Computed properties of MgScPtRh (F-43m)

MgScPtRh was derived from MgScPtCu (F-43m) by replacing Cu by Rh.

r2SCAN: meta-GGA DFT (our DFT code), gave the structure
HSE06: hybrid DFT (our DFT code), relaxed for itself

Computing times, on virtual CPUs of a shared AMD EPYC server
Method | k-points | One run
r2SCAN (our DFT code) | 9×9×9 | 16 s on 1 CPU
r2SCAN+rVV10 (VASP) | 9×9×9 | not given
HSE06 (our DFT code) | 7×7×7 | 48 s on 2 CPUs
HISS (our DFT code) | 7×7×7 | 44 s on 2 CPUs
One run is the wall time to compute the 4-atom cell from scratch, at fixed geometry with those k-points, plus any analysis of its bands, orbitals and charges, which differs between methods.

The plasma energy is the unscreened one, from the bands' slopes on the Fermi surface, which was sampled on a fine grid of its own, and not on the k-mesh. It is not the plasmon's energy, which is shifted by transitions between bands. Among metals that have been measured, Drude fits to optical data mostly come within 10% of such values for simple and noble metals. They are up to about 40% lower for transition metals and their compounds, and lower still for strongly correlated ones. Spin-orbit coupling can matter with Pt: in tests on metals with 5d elements, it lowered the plasma energy by 5% typically and 17% at most. The resistivity is only the part that phonons cause in a perfect, ordered crystal, by the Boltzmann equation with harmonic phonons and no thermal expansion. In tests, half of 74 compounds measured 1.1 to 2 times r2SCAN's value, or 1.2 to 2.1 times PBEsol's, in part from their defects. A quarter measured more, carbides often several times as much, and a few about a third less than was computed. Spin-orbit coupling is left out, and can matter with Pt: in tests with Ta, W, Re, Ir and Pt, leaving it out put the resistivity 4 to 36% low. HSE06 tends to make a metal's bands too wide and its moments too large, so a GGA is often nearer to measurement.

Property | Method and value
Formation energy (eV/atom) | r2SCAN gives −1.017, HSE06 gives −1.132
Volume per atom (Å³) | r2SCAN gives 16.00, HSE06 gives 15.95
Resistivity from phonons at 300 K (mean over directions), in μΩ cm | r2SCAN gives 8.4
Drude plasma energy (mean over directions), in eV | r2SCAN gives 4.72

It has no band gap in r2SCAN. It has none in HSE06 or HISS either.

At 0 K, r2SCAN finds no imaginary vibration in a supercell of 256 atoms.

The crystal is cubic (F-43m). Its primitive cell in JSON:
{"lattice_angstrom": [[0.0, 3.1749, 3.1749], [3.1749, 0.0, 3.1749], [3.1749, 3.1749, 0.0]], "species": ["Mg", "Sc", "Rh", "Pt"], "fractional": [[0.5, 0.5, 0.5], [0.0, 0.0, 0.0], [0.25, 0.25, 0.25], [0.75, 0.75, 0.75]]}